Relaxed structures: AuAl

In AuAl, one Al atom in 18 was replaced by Cd, Sn or Tl. All runs used one cell of 36 atoms, in which the atoms and the lattice relaxed.

AuAl (P-31m), relaxed in r2SCAN:
{"group": "P-31m", "cell": {"a": 7.394, "c": 4.782}, "sites": [["Al", "6k", 0, 0.2505, 0.7484], ["Au", "6k", 0, 0.3945, 0.2489]]}

AuAl (P-31m), relaxed in PBEsol:
{"group": "P-31m", "cell": {"a": 7.362, "c": 4.768}, "sites": [["Al", "6k", 0, 0.2497, 0.7488], ["Au", "6k", 0, 0.3958, 0.2491]]}

Cd substituting for Al in AuAl (P-31m), 1 in 18, relaxed in r2SCAN:
36
Lattice="7.4235 0 4.7742 -3.7102 6.4762 4.7718 -3.7102 -6.4762 4.7718" pbc="T T T"
Au -2.254 -3.959 3.588
Al -0.969 -1.672 3.582
Al 1.916 0 3.583
Al -0.969 1.672 3.582
Au -2.254 3.959 3.588
Au 4.522 0 3.651
Au -4.494 0 5.943
Al -1.819 0 5.949
Al -2.795 -4.893 5.954
Au 2.292 -3.725 5.963
Au -1.497 -2.573 5.973
Al 0.879 -1.55 5.969
Au 2.946 0 5.988
Al 5.614 0 5.981
Al 0.879 1.55 5.969
Au -1.497 2.573 5.973
Au 2.292 3.725 5.963
Al -2.795 4.893 5.954
Al 2.738 -4.772 8.325
Au -2.276 -3.988 8.334
Al -5.512 0 8.345
Au -2.908 0 8.278
Au -2.276 3.988 8.334
Al 2.738 4.772 8.325
Au 1.437 -2.495 8.363
Al -0.988 -1.702 8.375
Al 1.901 0 8.355
Au 4.536 0 8.353
Al -0.988 1.702 8.375
Au 1.437 2.495 8.363
Au 2.238 -3.912 10.734
Au -4.482 0 10.737
Cd -1.639 0 10.737
Au 2.238 3.912 10.734
Al 0.931 -1.627 10.751
Al 0.931 1.627 10.751

Cd substituting for Al in AuAl (P-31m), 1 in 18, relaxed in PBEsol:
36
Lattice="7.3754 0 4.7597 -3.6862 6.4409 4.7574 -3.6862 -6.4409 4.7574" pbc="T T T"
Au -2.223 -3.909 3.574
Al -0.942 -1.626 3.568
Al 1.854 0 3.569
Au 4.453 0 3.627
Al -0.942 1.626 3.568
Au -2.223 3.909 3.574
Al -2.769 -4.852 5.935
Au 2.291 -3.711 5.946
Au -4.465 0 5.929
Al -1.823 0 5.937
Au 2.291 3.711 5.946
Al -2.769 4.852 5.935
Au -1.485 -2.549 5.953
Al 0.88 -1.556 5.953
Au 2.916 0 5.967
Al 5.56 0 5.956
Al 0.88 1.556 5.953
Au -1.485 2.549 5.953
Al 2.737 -4.785 8.301
Au -2.241 -3.935 8.309
Au 1.445 -2.511 8.339
Al -5.524 0 8.323
Au -2.925 0 8.267
Al 1.846 0 8.331
Au 4.473 0 8.327
Au 1.445 2.511 8.339
Au -2.241 3.935 8.309
Al 2.737 4.785 8.301
Al -0.962 -1.654 8.351
Al -0.962 1.654 8.351
Au 2.224 -3.897 10.701
Al 0.932 -1.62 10.717
Au -4.457 0 10.705
Cd -1.632 0 10.706
Al 0.932 1.62 10.717
Au 2.224 3.897 10.701

Sn substituting for Al in AuAl (P-31m), 1 in 18, relaxed in r2SCAN:
36
Lattice="7.3915 0 4.8227 -3.6927 6.4857 4.8181 -3.6927 -6.4857 4.8181" pbc="T T T"
Au -2.253 -3.981 3.607
Al -0.968 -1.696 3.617
Al 1.918 0 3.632
Al -0.968 1.696 3.617
Au -2.253 3.981 3.607
Au 4.523 0 3.716
Al -2.774 -4.853 6.013
Au 2.266 -3.743 6.03
Au -1.478 -2.584 6.006
Al 0.888 -1.557 6.022
Au -4.465 0 5.997
Al -1.801 0 5.985
Al 0.888 1.557 6.022
Au -1.478 2.584 6.006
Au 2.266 3.743 6.03
Al -2.774 4.853 6.013
Au 2.934 0 6.059
Al 5.58 0 6.058
Au -2.863 0 8.327
Au -2.253 -3.998 8.419
Al -0.984 -1.747 8.402
Al -5.47 0 8.416
Al 1.916 0 8.442
Au 4.531 0 8.438
Al -0.984 1.747 8.402
Au -2.253 3.998 8.419
Al 2.722 -4.739 8.47
Au 1.425 -2.493 8.453
Au 1.425 2.493 8.453
Al 2.722 4.739 8.47
Au -4.503 0 10.84
Sn -1.727 0 10.841
Au 2.223 -3.919 10.864
Al 0.953 -1.636 10.85
Al 0.953 1.636 10.85
Au 2.223 3.919 10.864

Sn substituting for Al in AuAl (P-31m), 1 in 18, relaxed in PBEsol:
36
Lattice="7.3437 0 4.8087 -3.6681 6.4479 4.8028 -3.6681 -6.4479 4.8028" pbc="T T T"
Au -2.214 -3.923 3.599
Al -0.937 -1.643 3.604
Al 1.848 0 3.616
Al -0.937 1.643 3.604
Au -2.214 3.923 3.599
Au 4.446 0 3.697
Al -2.752 -4.817 5.998
Au 2.274 -3.73 6.01
Au -1.468 -2.558 5.987
Al 0.891 -1.566 6.005
Au -4.44 0 5.977
Al -1.805 0 5.972
Au 2.903 0 6.038
Al 5.531 0 6.037
Al 0.891 1.566 6.005
Au -1.468 2.558 5.987
Au 2.274 3.73 6.01
Al -2.752 4.817 5.998
Au -2.894 0 8.313
Al 2.732 -4.761 8.445
Au -2.215 -3.937 8.395
Au 1.441 -2.517 8.426
Al -0.95 -1.687 8.373
Al -5.496 0 8.39
Al 1.846 0 8.415
Au 4.461 0 8.411
Al -0.95 1.687 8.373
Au 1.441 2.517 8.426
Au -2.215 3.937 8.395
Al 2.732 4.761 8.445
Au 2.208 -3.905 10.829
Al 0.96 -1.636 10.817
Au -4.477 0 10.804
Sn -1.726 0 10.809
Al 0.96 1.636 10.817
Au 2.208 3.905 10.829

Tl substituting for Al in AuAl (P-31m), 1 in 18, relaxed in r2SCAN:
36
Lattice="7.4069 0 4.8142 -3.7033 6.4968 4.814 -3.7033 -6.4968 4.814" pbc="T T T"
Au -2.25 -3.981 3.618
Al -0.971 -1.694 3.606
Al 1.927 0 3.613
Al -0.971 1.694 3.606
Au -2.25 3.981 3.618
Au 4.525 0 3.751
Al -2.786 -4.867 6.015
Au 2.309 -3.693 6.013
Au -1.488 -2.583 6.002
Al 0.879 -1.552 6.025
Au -4.496 0 5.971
Al -1.813 0 5.987
Al 0.879 1.552 6.025
Au -1.488 2.583 6.002
Au 2.309 3.693 6.013
Al -2.786 4.867 6.015
Au 2.93 0 6.056
Al 5.598 0 6.066
Au -2.896 0 8.296
Al 2.728 -4.752 8.428
Au -2.265 -4.007 8.412
Au 1.426 -2.497 8.447
Al -0.995 -1.741 8.406
Al -5.496 0 8.396
Al 1.899 0 8.422
Au 4.533 0 8.434
Al -0.995 1.741 8.406
Au 1.426 2.497 8.447
Au -2.265 4.007 8.412
Al 2.728 4.752 8.428
Au 2.227 -3.93 10.836
Au -4.536 0 10.816
Tl -1.7 0 10.838
Au 2.227 3.93 10.836
Al 0.95 -1.65 10.851
Al 0.95 1.65 10.851

Tl substituting for Al in AuAl (P-31m), 1 in 18, relaxed in PBEsol:
36
Lattice="7.36 0 4.7963 -3.6795 6.4595 4.7955 -3.6795 -6.4595 4.7955" pbc="T T T"
Au -2.217 -3.929 3.603
Al -0.943 -1.646 3.592
Al 1.858 0 3.596
Al -0.943 1.646 3.592
Au -2.217 3.929 3.603
Au 4.448 0 3.717
Al -2.765 -4.835 5.991
Au 2.314 -3.679 5.991
Au -1.481 -2.56 5.98
Al 0.878 -1.559 6.002
Au -4.463 0 5.953
Al -1.814 0 5.971
Au 2.901 0 6.03
Al 5.548 0 6.031
Al 0.878 1.559 6.002
Au -1.481 2.56 5.98
Au 2.314 3.679 5.991
Al -2.765 4.835 5.991
Au -2.92 0 8.283
Al 2.73 -4.77 8.399
Au -2.231 -3.951 8.38
Au 1.439 -2.516 8.413
Al -0.966 -1.689 8.374
Al -5.514 0 8.371
Al 1.84 0 8.393
Au 4.47 0 8.398
Al -0.966 1.689 8.374
Au 1.439 2.516 8.413
Au -2.231 3.951 8.38
Al 2.73 4.77 8.399
Au 2.209 -3.915 10.795
Al 0.956 -1.643 10.807
Au -4.5 0 10.778
Tl -1.683 0 10.796
Al 0.956 1.643 10.807
Au 2.209 3.915 10.795
